Relaxed structures: As2Se

In As2Se, every As atom was replaced by P, Sb or Bi. Each began in the structure of As2Se, and the atoms and the lattice relaxed within its symmetry.

As2Se (I41/amd), unstable to distortion according to a learned potential, relaxed in PBEsol (VASP):
{"group": "I4_1/amd", "origin": 2, "cell": {"a": 6.927, "c": 5.27}, "sites": [["As", "8c", 0, 0, 0], ["Se", "4b", 0, 0.25, 0.375]]}

Bi2Se (I41/amd), relaxed in PBEsol (VASP):
{"group": "I4_1/amd", "origin": 2, "cell": {"a": 8.169, "c": 5.633}, "sites": [["Bi", "8c", 0, 0, 0], ["Se", "4b", 0, 0.25, 0.375]]}

P2Se (I41/amd), held on the lattice of As2Se, relaxed in PBEsol (VASP):
{"group": "I4_1/amd", "origin": 2, "cell": {"a": 6.947, "c": 5.229}, "sites": [["P", "8c", 0, 0, 0], ["Se", "4b", 0, 0.25, 0.375]]}
